Crystal record: BaZnPt2O6 (Amm2)

This crystal was built from CaPtO3 (Cmcm) by replacing 50% of the Ca by Ba in an ordered pattern, then replacing Ca by Zn.

How was it computed?
Structure relaxed by r2SCAN in our DFT code. Also run on that structure: the hybrid HSE06 (Quantum ESPRESSO). Relaxed separately: PBEsol (our DFT code).

Computing times, on virtual CPUs of a shared AMD EPYC server
Method | k-points | One run
r2SCAN (our DFT code) | 8×8×3 | 80 s on 1 CPU
PBEsol (our DFT code) | 8×8×3 | 50 s on 1 CPU
r2SCAN (our DFT code, second run) | 8×8×3 | 45 s on 1 CPU
TASK (VASP) | 8×8×3 | not given
HSE06 (Quantum ESPRESSO) | 4×4×2 | not given
DD-r2SCANH (VASP) | 4×4×2 | not given
One run is the wall time to compute the 10-atom cell from scratch, at fixed geometry with those k-points, plus any analysis of its bands, orbitals and charges, which differs between methods. One run of DD-r2SCANH (VASP) leaves out the run for its permittivity.

The HSE06 k-mesh misses a band edge, which was reached by a step of 0.18 eV along the r2SCAN bands. Spin-orbit coupling is left out of the properties listed below, though the crystal holds Pt.

Where are the atoms?
The crystal is orthorhombic (Amm2). Its primitive cell in POSCAR format:
BaZnPt2O6
1.0
1.6087 -5.27 0
1.6087 5.27 0
0 0 7.565
O Ba Zn Pt
6 1 1 2
Direct
0.058 0.942 0.25
0.9226 0.0774 0.75
0.6119 0.3881 0.5449
0.3733 0.6267 0.4825
0.3733 0.6267 0.0175
0.6119 0.3881 0.9551
0.7472 0.2528 0.25
0.3108 0.6892 0.75
0.9955 0.0045 0.9949
0.9955 0.0045 0.5051

Ba has 8 O at 2.56 to 2.73 Å; Zn has 4 O at 1.99 to 2.13 Å; Pt has 6 O at 2.01 to 2.07 Å.

What does the calculation predict?
Property | r2SCAN | HSE06 | PBEsol
Band gap (eV) | 1.17 | 2.37 | 0.79
Formation energy (eV/atom) | −1.197 | n/a | −1.109
Volume per atom (Å³) | 12.83 | n/a | 12.63
Mean static permittivity | 13.7 | n/a | n/a
Harmonic-mean electron mass (m_e) | 0.997 | n/a | 1.066
Harmonic-mean hole mass (m_e) | n/a | n/a | 3.17

In r2SCAN the gap is indirect; the valence edge is mainly O p and Pt d; the conduction edge is mainly Pt d and O p.

What is known of its stability?
At 0 K, r2SCAN finds no imaginary vibration at the zone centre, though PBEsol finds almost no stiffness against one strain.